Relaxed structures from a DFT study of Pd on Mg's site in MgO (Fm-3m)

They can include metastable forms and reference structures, such as a clean host or a free molecule. Learned potentials proposed many of the starting structures, and made any amorphous part.

A periodic cell (Mg38O39Pd, atomic moments summing to 1.9 μB), relaxed in r2SCAN:
78
Lattice="-6.306 4.204 6.306 -6.306 -6.306 4.204 6.306 4.204 6.306" pbc="T T T"
O -2.098 -2.099 2.092
Mg -2.107 0 2.102
O 0.001 0 2.196
Mg -4.198 -4.203 4.199
O -4.198 -2.098 4.197
Mg -2.103 -2.1 4.196
Mg -4.202 0.001 4.203
O -2.107 0.002 4.207
Mg 0.001 0.004 4.232
O -4.207 2.105 4.203
Mg -2.1 2.101 4.202
O 0.001 2.108 4.208
Mg 2.102 2.101 4.202
Mg -6.305 -4.202 6.305
O -4.206 -4.211 6.298
O -6.305 -2.102 6.303
Mg -4.202 -2.107 6.298
O -2.106 -2.107 6.294
Mg -6.305 -0.034 6.306
O -4.198 -0.008 6.304
Mg -2.103 -0.006 6.305
O 0.001 -0.002 6.302
O -6.305 2 6.302
Mg -4.198 2.097 6.302
O -2.094 2.094 6.304
Mg 0.001 2.096 6.306
O 2.096 2.094 6.304
O -8.399 -2.107 8.397
Mg -6.305 -2.105 8.399
O -4.211 -2.107 8.397
Mg -2.107 -2.105 8.399
Mg -8.405 -0.005 8.404
O -6.305 -0.008 8.407
Mg -4.205 -0.005 8.404
O -2.098 -0.007 8.409
Mg 0.001 0 8.402
Mg -6.305 2.098 8.405
O -4.206 2.105 8.398
Mg -2.099 2.103 8.403
O 0.001 2.106 8.4
Mg 2.101 2.103 8.403
Mg -4.197 4.204 8.408
O -2.093 4.205 8.41
Mg 0.001 4.204 8.408
O 2.095 4.205 8.41
O -10.407 -2.104 10.506
Mg -8.373 -2.104 10.506
O -6.305 -2.104 10.505
Mg -4.237 -2.104 10.506
O -2.203 -2.104 10.506
O -8.4 0.004 10.503
Mg -6.305 0.003 10.5
O -4.21 0.004 10.503
Mg -2.106 0.001 10.505
O 0.001 0.098 10.505
O -6.305 2.1 10.505
Mg -4.201 2.104 10.502
O -2.106 2.106 10.503
Mg 0.001 2.132 10.501
O -4.198 4.206 10.513
Mg -2.102 4.205 10.509
O 0.001 4.201 10.504
O -2.097 6.309 10.509
Mg 0.001 6.3 10.502
Mg -8.406 -0.002 12.605
O -6.305 -0.009 12.599
Mg -4.204 -0.002 12.605
O -2.097 -0.007 12.604
Mg -6.305 2.094 12.575
O -4.197 2.096 12.6
Mg -2.102 2.097 12.604
Mg -4.201 4.198 12.611
O -2.106 4.196 12.611
Mg -2.106 6.301 12.608
O -6.305 2.098 14.611
Mg -4.197 2.099 14.706
O -4.206 4.197 14.715
Pd -6.305 2.1 16.811

A periodic cell (Mg38O39Pd, charge +2), relaxed in r2SCAN:
78
Lattice="-6.306 4.204 6.306 -6.306 -6.306 4.204 6.306 4.204 6.306" pbc="T T T"
Pd -0.003 -0.002 0.009
O 0.001 0.001 2.036
O -2.094 -2.092 2.088
Mg -2.137 -0.001 2.138
Mg -4.166 -4.169 4.203
O -4.21 -2.102 4.207
Mg -2.098 -2.095 4.194
Mg -4.197 0.007 4.206
O -2.086 0.006 4.206
O -4.216 2.114 4.213
Mg -2.103 2.109 4.204
O 0 2.084 4.208
Mg 2.103 2.103 4.206
Mg 0.005 0.003 4.264
Mg -6.304 -4.174 6.344
O -4.21 -4.209 6.296
O -6.302 -2.12 6.29
Mg -4.199 -2.102 6.308
O -2.087 -2.1 6.304
Mg -6.304 -0.064 6.311
O -4.216 0.007 6.303
Mg -2.105 0.002 6.315
O 0.001 -0.015 6.324
Mg -4.166 2.073 6.306
O -2.102 2.116 6.306
Mg 0 2.102 6.314
O 2.103 2.118 6.309
O -6.307 2.166 6.306
O -8.407 -2.099 8.42
Mg -6.305 -2.109 8.404
O -4.201 -2.104 8.423
Mg -2.138 -2.096 8.371
Mg -8.404 0.001 8.408
O -6.302 0 8.389
Mg -4.2 0 8.405
O -2.09 -0.006 8.422
Mg 0.002 0.037 8.379
Mg -6.306 2.067 8.438
O -4.213 2.113 8.398
Mg -2.101 2.106 8.406
O 0.001 2.104 8.428
Mg 2.102 2.108 8.408
Mg -4.166 4.207 8.442
O -2.103 4.209 8.397
Mg 0.001 4.211 8.407
O 2.105 4.213 8.4
O -10.578 -2.099 10.51
Mg -8.35 -2.098 10.51
O -6.31 -2.102 10.507
Mg -4.269 -2.098 10.513
O -2.041 -2.101 10.509
O 0.002 -0.068 10.51
O -8.409 -0.005 10.507
Mg -6.304 0 10.504
O -4.2 -0.008 10.504
Mg -2.135 0.035 10.512
O -6.301 2.115 10.493
Mg -4.197 2.106 10.506
O -2.085 2.106 10.51
Mg 0.005 2.16 10.505
O -4.212 4.206 10.508
Mg -2.101 4.217 10.511
O 0.005 4.218 10.524
O -2.094 6.325 10.519
Mg -0.002 6.273 10.474
Mg -8.404 0.001 12.611
O -6.302 0.018 12.612
Mg -4.2 0.006 12.609
O -2.091 -0.015 12.603
Mg -6.303 2.098 12.551
O -4.213 2.108 12.615
Mg -2.1 2.09 12.611
Mg -4.2 4.208 12.615
O -2.088 4.201 12.611
Mg -2.14 6.268 12.61
Mg -4.163 2.103 14.681
O -4.21 4.197 14.723
O -6.304 2.1 14.783

A periodic cell (Mg38O39Pd, charge -2), relaxed in r2SCAN:
78
Lattice="-6.306 4.204 6.306 -6.306 -6.306 4.204 6.306 4.204 6.306" pbc="T T T"
O -2.105 -2.104 2.102
Mg -2.056 0.003 2.057
O -0.028 -0.045 2.401
Mg -4.234 -4.241 4.204
O -4.183 -2.074 4.2
Mg -2.101 -2.087 4.196
Mg -4.188 0.02 4.217
O -2.122 0.01 4.242
O -4.197 2.105 4.205
Mg -2.094 2.104 4.216
O 0.007 2.127 4.23
Mg 2.103 2.105 4.214
Mg 0.001 0.01 4.3
Pd -6.176 -6.094 4.352
Mg -6.304 -4.242 6.27
O -4.198 -4.202 6.309
O -6.299 -2.085 6.313
Mg -4.196 -2.106 6.298
O -2.12 -2.106 6.291
Mg -6.303 -0.039 6.324
O -4.189 -0.008 6.32
Mg -2.106 -0.007 6.328
O 0.008 0.004 6.322
O -6.315 1.906 6.303
Mg -4.239 2.147 6.311
O -2.061 2.072 6.317
Mg 0.008 2.088 6.326
O 2.081 2.077 6.316
O -3.904 4.159 6.276
Mg -2.004 4.202 6.305
Mg 2.045 4.204 6.306
O 3.971 4.179 6.291
O -8.368 -2.104 8.379
Mg -6.298 -2.107 8.389
O -4.225 -2.103 8.385
Mg -8.401 -0.004 8.412
O -6.3 -0.009 8.433
Mg -4.201 0 8.412
O -2.105 -0.001 8.414
O -4.197 2.106 8.408
Mg -2.092 2.111 8.413
O 0.007 2.147 8.383
Mg 2.102 2.11 8.414
Mg -6.304 2.15 8.369
Mg -4.241 4.208 8.366
O -2.076 4.217 8.432
Mg 0.008 4.226 8.426
O 2.092 4.215 8.432
Mg -2.059 -2.106 8.457
Mg 0.002 -0.052 8.456
O -6.292 -2.094 10.508
O -8.384 0.023 10.508
Mg -6.298 0.021 10.504
O -4.214 0.023 10.508
Mg -2.061 -0.045 10.509
O -0.035 0.311 10.469
O -6.3 2.085 10.535
Mg -4.196 2.118 10.503
O -2.125 2.142 10.506
Mg 0.001 2.203 10.497
O -4.187 4.217 10.538
Mg -2.11 4.226 10.521
O 0.006 4.219 10.507
O -2.105 6.309 10.512
Mg 0.002 6.355 10.564
Mg -8.4 0.005 12.611
O -6.3 -0.025 12.593
Mg -4.2 0.004 12.613
O -2.099 0 12.615
Mg -6.303 2.082 12.564
O -4.182 2.097 12.602
Mg -2.1 2.096 12.603
Mg -4.19 4.196 12.632
O -2.113 4.192 12.624
Mg -2.06 6.353 12.618
O -6.32 2.073 14.495
O -4.197 4.204 14.723
Mg -4.243 2.098 14.763

A periodic cell (Mg38O39Pd, charge -4), relaxed in r2SCAN:
78
Lattice="-6.306 4.204 6.306 -6.306 -6.306 4.204 6.306 4.204 6.306" pbc="T T T"
Mg -2.058 0.004 2.038
O -2.119 -2.114 2.106
O 0.066 -0.011 2.437
Mg -4.251 -4.261 4.191
O -4.169 -2.057 4.192
Mg -2.108 -2.09 4.187
Mg -4.199 0.018 4.208
O -2.121 0.009 4.225
O -4.195 2.098 4.195
Mg -2.101 2.099 4.2
O -0.01 2.126 4.236
Mg 2.091 2.099 4.209
Mg 0.003 0.01 4.305
Mg -6.311 -4.276 6.224
O -4.195 -4.207 6.301
O -6.316 -2.102 6.307
Mg -4.201 -2.125 6.288
O -2.119 -2.117 6.285
Mg -6.302 -0.088 6.315
O -4.176 -0.045 6.307
Mg -2.114 -0.018 6.318
O -0.009 0.005 6.312
O -6.248 1.797 6.288
Mg -4.246 2.147 6.303
O -2.082 2.072 6.304
Mg -0.015 2.077 6.323
O 2.046 2.061 6.311
Pd 6.018 4.263 6.405
Mg -6.31 2.173 8.333
Mg -4.25 4.205 8.347
O -8.386 -2.107 8.374
Mg -6.321 -2.124 8.375
O -4.262 -2.114 8.362
Mg -8.409 -0.004 8.402
O -6.315 -0.032 8.425
Mg -4.214 -0.014 8.401
O -2.115 0.003 8.396
O -4.196 2.095 8.4
Mg -2.102 2.102 8.403
O -0.011 2.145 8.372
Mg 2.089 2.11 8.403
O -2.087 4.207 8.424
Mg -0.013 4.223 8.422
O 2.056 4.213 8.434
Mg -2.051 -2.111 8.467
Mg -0.002 -0.077 8.47
O -10.255 -2.116 10.486
Mg -8.348 -2.105 10.501
O -6.339 -2.101 10.501
Mg -4.355 -2.107 10.5
O -2.524 -2.123 10.475
Mg -2.055 -0.063 10.499
O -8.391 0.021 10.502
Mg -6.32 0.022 10.484
O -4.254 0.032 10.494
O 0.064 0.332 10.472
O -6.313 2.082 10.516
Mg -4.202 2.113 10.485
O -2.121 2.125 10.492
Mg 0.005 2.202 10.484
Mg -2.113 4.218 10.519
O -0.009 4.204 10.488
O -2.11 6.299 10.501
O -4.172 4.21 10.554
Mg 0.001 6.363 10.573
Mg -6.304 2.079 12.531
Mg -8.409 -0.001 12.606
O -6.315 -0.031 12.572
Mg -4.214 -0.001 12.595
O -2.123 0.01 12.617
O -4.179 2.094 12.568
Mg -2.113 2.087 12.59
Mg -4.197 4.191 12.629
O -2.117 4.182 12.618
Mg -2.049 6.369 12.614
O -6.252 2.077 14.424
O -4.196 4.202 14.707
Mg -4.244 2.093 14.754

A periodic cell (Mg38O39Pd, charge -3, atomic moments summing to 0.6 μB), relaxed in r2SCAN:
78
Lattice="-6.306 4.204 6.306 -6.306 -6.306 4.204 6.306 4.204 6.306" pbc="T T T"
Mg -2.066 0.002 2.048
O -2.112 -2.109 2.101
O 0.067 -0.01 2.41
Mg -4.242 -4.25 4.193
O -4.173 -2.063 4.191
Mg -2.109 -2.091 4.189
Mg -4.197 0.014 4.208
O -2.116 0.008 4.218
O -4.196 2.098 4.195
Mg -2.101 2.098 4.202
O -0.011 2.125 4.231
Mg 2.09 2.098 4.21
Mg 0.007 0.011 4.295
Mg -6.308 -4.269 6.235
O -4.198 -4.207 6.302
O -6.314 -2.102 6.307
Mg -4.201 -2.12 6.289
O -2.117 -2.115 6.287
Mg -6.301 -0.081 6.315
O -4.177 -0.038 6.307
Mg -2.112 -0.016 6.313
O -0.008 0.004 6.309
O -6.252 1.818 6.29
Mg -4.242 2.142 6.304
O -2.086 2.076 6.306
Mg -0.014 2.079 6.319
O 2.052 2.065 6.312
Pd 6.002 4.249 6.382
Mg -6.306 2.163 8.341
O -8.392 -2.109 8.378
Mg -6.32 -2.121 8.379
O -4.257 -2.114 8.365
Mg -8.408 -0.005 8.4
O -6.316 -0.029 8.425
Mg -4.215 -0.014 8.401
O -2.111 0 8.399
O -4.196 2.096 8.402
Mg -2.1 2.103 8.405
O -0.009 2.139 8.374
Mg 2.091 2.108 8.404
Mg -4.242 4.205 8.359
O -2.09 4.209 8.424
Mg -0.013 4.221 8.421
O 2.06 4.212 8.431
Mg -2.06 -2.11 8.454
Mg 0 -0.066 8.463
O -10.292 -2.11 10.495
Mg -8.365 -2.105 10.503
O -6.342 -2.102 10.503
Mg -4.348 -2.106 10.501
O -2.497 -2.12 10.477
Mg -2.063 -0.052 10.499
O -8.394 0.019 10.499
Mg -6.319 0.02 10.487
O -4.248 0.029 10.495
O 0.064 0.304 10.481
O -6.314 2.085 10.514
Mg -4.203 2.111 10.49
O -2.12 2.118 10.494
Mg 0.005 2.19 10.486
O -4.171 4.209 10.548
Mg -2.11 4.214 10.519
O -0.006 4.202 10.491
O -2.109 6.301 10.502
Mg 0.002 6.359 10.564
Mg -6.302 2.082 12.535
Mg -8.409 0 12.604
O -6.316 -0.029 12.576
Mg -4.216 -0.001 12.596
O -2.116 0.004 12.612
O -4.177 2.093 12.574
Mg -2.11 2.09 12.592
Mg -4.198 4.192 12.625
O -2.115 4.186 12.618
Mg -2.059 6.356 12.612
O -6.256 2.085 14.439
O -4.196 4.201 14.708
Mg -4.242 2.094 14.751

A periodic cell (Mg38O39Pd, charge -1, atomic moments summing to 1 μB), relaxed in r2SCAN:
78
Lattice="-6.306 4.204 6.306 -6.306 -6.306 4.204 6.306 4.204 6.306" pbc="T T T"
O -2.099 -2.089 2.101
Mg -2.101 0.007 2.079
O 0.006 0.007 2.279
Pd -6.3 -6.3 4.21
Mg -4.188 -4.233 4.209
O -4.19 -2.09 4.207
Mg -2.1 -2.086 4.203
Mg -4.198 0.015 4.22
O -2.112 0.009 4.222
O -4.196 2.118 4.216
Mg -2.09 2.105 4.213
O 0.006 2.118 4.22
Mg 2.102 2.105 4.213
Mg 0.006 0.012 4.25
Mg -6.3 -4.221 6.3
O -4.197 -4.207 6.307
O -6.3 -2.096 6.306
Mg -4.198 -2.104 6.303
O -2.112 -2.099 6.299
Mg -6.299 -0.023 6.316
O -4.19 0 6.315
Mg -2.101 -0.003 6.319
O 0.006 0.004 6.308
O -6.3 1.971 6.314
Mg -4.188 2.143 6.314
O -2.063 2.082 6.318
Mg 0.006 2.087 6.318
O 2.075 2.082 6.318
O -8.368 -2.1 8.386
Mg -6.3 -2.103 8.391
O -4.232 -2.1 8.386
Mg -2.101 -2.097 8.443
Mg -8.395 0.005 8.41
O -6.3 0.001 8.419
Mg -4.206 0.005 8.41
O -2.099 0 8.421
Mg 0.006 -0.017 8.424
Mg -6.3 2.13 8.403
O -4.195 2.115 8.408
Mg -2.088 2.11 8.418
O 0.006 2.113 8.409
Mg 2.101 2.11 8.418
Mg -4.192 4.212 8.385
O -2.062 4.215 8.443
Mg 0.006 4.217 8.437
O 2.074 4.215 8.443
O -10.228 -2.096 10.516
Mg -8.314 -2.095 10.516
O -6.301 -2.096 10.516
Mg -4.289 -2.095 10.516
O -2.376 -2.096 10.516
O -8.369 0.034 10.51
Mg -6.3 0.027 10.509
O -4.231 0.034 10.511
Mg -2.106 -0.029 10.514
O 0.006 0.143 10.514
O -6.3 2.11 10.519
Mg -4.193 2.118 10.509
O -2.103 2.114 10.513
Mg 0.007 2.137 10.512
O -4.182 4.213 10.528
Mg -2.096 4.219 10.526
O 0.006 4.21 10.522
O -2.098 6.322 10.522
Mg 0.006 6.335 10.528
Mg -8.396 0.009 12.616
O -6.3 -0.003 12.608
Mg -4.204 0.01 12.616
O -2.098 -0.003 12.613
Mg -6.3 2.103 12.576
O -4.182 2.106 12.605
Mg -2.096 2.1 12.609
Mg -4.193 4.202 12.625
O -2.103 4.205 12.621
Mg -2.106 6.348 12.62
O -6.3 2.107 14.547
Mg -4.193 2.107 14.749
O -4.196 4.204 14.727

A periodic cell (Mg38O39Pd, charge +1, atomic moments summing to 1 μB), relaxed in r2SCAN:
78
Lattice="-6.306 4.204 6.306 -6.306 -6.306 4.204 6.306 4.204 6.306" pbc="T T T"
O -0.003 -0.003 2.048
O -2.102 -2.097 2.083
Mg -2.143 -0.004 2.092
Mg -4.168 -4.208 4.195
O -4.213 -2.111 4.197
Mg -2.107 -2.102 4.19
Mg -4.205 0.001 4.199
O -2.096 -0.005 4.188
Mg -0.002 -0.002 4.231
O -4.21 2.108 4.205
Mg -2.1 2.096 4.193
O -0.003 2.082 4.187
Mg 2.095 2.095 4.192
Mg -6.309 -4.193 6.312
O -4.21 -4.217 6.288
O -6.309 -2.118 6.28
Mg -4.205 -2.111 6.293
O -2.096 -2.104 6.304
Mg -6.309 -0.037 6.299
O -4.214 0.003 6.295
Mg -2.107 -0.008 6.303
O -0.003 -0.022 6.311
O -6.309 2.132 6.297
Mg -4.168 2.099 6.297
O -2.085 2.089 6.299
Mg -0.001 2.09 6.3
O 2.081 2.089 6.299
O -8.391 -2.107 8.39
Mg -6.308 -2.108 8.391
O -4.225 -2.108 8.39
Mg -2.143 -2.106 8.4
Mg -8.406 -0.002 8.397
O -6.308 0.004 8.383
Mg -4.21 -0.002 8.397
O -2.102 -0.013 8.409
Mg -0.002 0.013 8.385
Mg -6.309 2.082 8.412
O -4.21 2.107 8.389
Mg -2.101 2.096 8.402
O -0.003 2.091 8.416
Mg 2.095 2.097 8.402
Mg -4.167 4.2 8.398
O -2.085 4.202 8.408
Mg -0.001 4.203 8.408
O 2.082 4.202 8.409
O -10.397 -2.106 10.501
Mg -8.357 -2.105 10.501
O -6.309 -2.106 10.501
Mg -4.259 -2.106 10.501
O -2.22 -2.106 10.502
O -8.391 0.006 10.499
Mg -6.308 0.004 10.498
O -4.225 0.006 10.5
Mg -2.142 -0.004 10.502
O -0.002 -0.039 10.501
O -6.308 2.116 10.487
Mg -4.204 2.102 10.496
O -2.097 2.092 10.503
Mg -0.002 2.133 10.499
O -4.215 4.198 10.493
Mg -2.107 4.204 10.505
O -0.003 4.213 10.518
O -2.103 6.311 10.51
Mg -0.003 6.287 10.486
Mg -8.407 -0.001 12.605
O -6.309 0.013 12.611
Mg -4.21 -0.001 12.606
O -2.102 -0.013 12.594
Mg -6.308 2.097 12.568
O -4.215 2.1 12.61
Mg -2.106 2.094 12.599
Mg -4.205 4.197 12.608
O -2.098 4.206 12.601
Mg -2.143 6.302 12.603
O -6.308 2.098 14.749
Mg -4.167 2.099 14.706
O -4.209 4.193 14.714
Pd -6.31 2.098 16.806

A periodic cell (Mg38O39Pd, charge -2), relaxed in r2SCAN:
78
Lattice="-6.306 4.204 6.306 -6.306 -6.306 4.204 6.306 4.204 6.306" pbc="T T T"
O -2.104 -2.101 2.092
Mg -2.061 0 2.054
O -0.001 -0.007 2.382
Pd -6.291 -6.248 4.237
Mg -4.239 -4.252 4.194
O -4.183 -2.079 4.19
Mg -2.107 -2.094 4.186
Mg -4.196 0.013 4.21
O -2.123 0.007 4.227
O -4.201 2.104 4.202
Mg -2.097 2.099 4.205
O 0.001 2.123 4.226
Mg 2.098 2.098 4.205
Mg 0.001 0.011 4.279
Mg -6.306 -4.252 6.253
O -4.202 -4.213 6.296
O -6.305 -2.095 6.307
Mg -4.199 -2.117 6.289
O -2.124 -2.114 6.277
Mg -6.306 -0.065 6.316
O -4.185 -0.024 6.31
Mg -2.11 -0.015 6.316
O 0.001 0.003 6.298
O -6.307 1.85 6.303
Mg -4.24 2.144 6.305
O -2.071 2.071 6.308
Mg 0.001 2.08 6.317
O 2.074 2.071 6.309
O -3.917 4.192 6.295
Mg -2.017 4.2 6.299
Mg 2.023 4.2 6.3
O 3.925 4.194 6.296
O -8.377 -2.112 8.374
Mg -6.305 -2.118 8.381
O -4.232 -2.113 8.375
Mg -2.063 -2.11 8.447
Mg 0 -0.053 8.445
Mg -8.403 -0.009 8.402
O -6.306 -0.027 8.426
Mg -4.208 -0.009 8.402
O -2.104 -0.008 8.408
Mg -6.306 2.149 8.362
O -4.202 2.102 8.398
Mg -2.096 2.105 8.404
O 0.001 2.131 8.378
Mg 2.098 2.105 8.404
Mg -4.241 4.203 8.359
O -2.073 4.208 8.429
Mg 0.002 4.218 8.421
O 2.078 4.208 8.428
O -6.303 -2.104 10.503
O -8.38 0.023 10.497
Mg -6.304 0.017 10.491
O -4.228 0.021 10.498
Mg -2.063 -0.046 10.5
O 0 0.279 10.492
O -6.305 2.089 10.516
Mg -4.196 2.11 10.492
O -2.122 2.127 10.495
Mg 0 2.178 10.489
O -4.182 4.21 10.533
Mg -2.108 4.217 10.516
O 0.001 4.199 10.496
O -2.105 6.308 10.507
Mg 0 6.348 10.553
Mg -6.306 2.081 12.539
Mg -8.402 -0.003 12.6
O -6.305 -0.028 12.579
Mg -4.207 -0.002 12.602
O -2.103 -0.009 12.602
O -4.182 2.09 12.583
Mg -2.106 2.086 12.594
Mg -4.196 4.189 12.622
O -2.121 4.179 12.616
Mg -2.065 6.348 12.61
O -6.308 2.085 14.445
O -4.202 4.196 14.714
Mg -4.241 2.094 14.752

A periodic cell (Mg79O80Pd, atomic moments summing to 1.9 μB), relaxed in r2SCAN:
160
Lattice="-4.204 8.408 8.408 -8.408 8.408 -4.204 -4.204 -8.408 8.408" pbc="T T T"
O -4.204 4.204 -2.102
Mg -8.409 6.297 -2.094
O -6.311 6.309 -2.106
O -8.409 8.408 -1.992
Pd 0 0 0
O -4.214 2.109 -0.002
Mg -2.111 2.112 -0.001
Mg -8.41 4.202 0.004
O -6.309 4.207 -0.001
Mg -4.208 4.207 -0.002
Mg -10.509 6.307 0.001
O -8.409 6.299 0.01
Mg -6.309 6.307 0.001
Mg -8.409 8.408 0.037
Mg -10.509 10.509 0.002
Mg -6.306 0 2.102
O -4.214 0 2.107
Mg -2.111 0 2.11
O -10.514 2.099 2.107
Mg -8.406 2.101 2.105
O -6.306 2.103 2.102
Mg -4.206 2.101 2.099
O -2.098 2.099 2.097
Mg -10.511 4.207 2.104
O -8.409 4.202 2.105
Mg -6.306 4.204 2.102
O -4.203 4.202 2.099
O -10.51 6.308 2.104
Mg -8.408 6.301 2.106
O -6.306 6.305 2.102
Mg -10.515 8.408 2.105
O -8.41 8.408 2.109
Mg -6.306 8.408 2.102
O -10.51 10.508 2.104
Mg -8.408 10.515 2.106
Mg -10.511 12.609 2.104
O -2.102 -4.204 4.204
Mg -6.302 -2.107 4.204
O -4.203 -2.101 4.201
O -10.4 0 4.205
Mg -8.371 0 4.205
O -6.299 0 4.206
Mg -4.204 0 4.204
O -2.108 0 4.214
Mg -10.502 2.111 4.205
O -8.398 2.109 4.205
Mg -6.302 2.107 4.204
O -4.203 2.101 4.201
O -10.503 4.215 4.205
Mg -8.404 4.207 4.206
O -6.303 4.206 4.205
Mg -4.202 4.202 4.2
O -2.102 4.204 4.204
Mg -10.506 6.31 4.205
O -8.405 6.307 4.205
Mg -6.303 6.307 4.202
O -4.203 6.299 4.194
O -10.511 8.408 4.202
Mg -8.409 8.408 4.204
O -6.311 8.408 4.194
Mg -10.506 10.506 4.205
O -8.405 10.509 4.205
O -10.503 12.601 4.205
Mg -6.304 -4.201 6.307
O -4.203 -4.193 6.299
Mg -8.406 -2.101 6.305
O -6.304 -2.1 6.306
Mg -4.203 -2.099 6.302
Mg -10.502 0 6.315
O -8.399 0 6.312
Mg -6.303 0 6.311
O -4.206 0 6.307
Mg -12.613 2.112 6.314
O -10.515 2.099 6.302
Mg -8.406 2.101 6.305
O -6.304 2.1 6.306
Mg -4.203 2.098 6.302
O -12.613 4.215 6.313
Mg -10.512 4.207 6.305
O -8.408 4.204 6.306
Mg -6.304 4.201 6.307
O -4.203 4.193 6.299
Mg -12.613 6.31 6.31
O -10.512 6.308 6.306
Mg -8.41 6.307 6.307
O -6.301 6.309 6.31
Mg -4.203 6.296 6.298
O -12.611 8.408 6.305
Mg -10.513 8.408 6.301
O -8.418 8.408 6.3
Mg -6.314 8.408 6.297
Mg -12.613 10.507 6.31
O -10.512 10.508 6.306
Mg -8.41 10.509 6.307
O -12.613 12.601 6.313
Mg -10.512 12.609 6.305
O -4.204 -6.196 8.408
O -6.314 -4.193 8.407
Mg -4.204 -4.167 8.408
O -8.411 -2.101 8.407
Mg -6.31 -2.098 8.407
O -4.204 -2.094 8.408
O -10.505 0 8.418
Mg -8.408 0 8.408
O -6.306 0 8.409
Mg -4.204 0 8.408
O -12.614 2.109 8.418
Mg -10.513 2.101 8.41
O -8.411 2.101 8.407
Mg -6.31 2.098 8.407
O -4.204 2.094 8.408
Mg -12.614 4.207 8.412
O -10.513 4.202 8.407
Mg -8.412 4.201 8.406
O -6.313 4.193 8.407
Mg -4.204 4.167 8.408
O -4.204 6.196 8.408
O -12.613 6.307 8.411
Mg -10.514 6.301 8.408
O -8.418 6.299 8.407
Mg -6.314 6.297 8.407
O -14.708 8.408 8.398
Mg -12.612 8.408 8.408
O -10.517 8.408 8.406
Mg -8.445 8.408 8.407
O -6.416 8.408 8.408
O -12.613 10.509 8.411
Mg -10.514 10.515 8.408
Mg -6.305 -4.201 10.508
Mg -8.408 -2.107 10.506
O -6.306 -2.1 10.508
O -8.406 0 10.503
Mg -6.301 0 10.507
O -10.51 2.103 10.51
Mg -8.408 2.107 10.506
O -6.306 2.1 10.508
O -12.613 4.206 10.513
Mg -10.51 4.204 10.51
O -8.407 4.206 10.507
Mg -6.305 4.201 10.508
O -14.718 6.309 10.515
Mg -12.61 6.307 10.513
O -10.51 6.305 10.51
Mg -8.41 6.307 10.507
O -6.302 6.309 10.505
Mg -14.705 8.408 10.502
O -12.602 8.408 10.505
Mg -6.307 -2.101 12.61
Mg -8.407 0 12.575
Mg -10.507 2.101 12.611
O -8.407 2.109 12.602
Mg -6.307 2.101 12.61
Mg -12.608 4.201 12.614
O -10.507 4.201 12.613
Mg -8.406 4.206 12.608
Mg -14.706 6.296 12.613
O -12.602 6.299 12.614
O -8.407 0 14.604
O -10.505 2.099 14.718
Mg -8.407 2.111 14.706
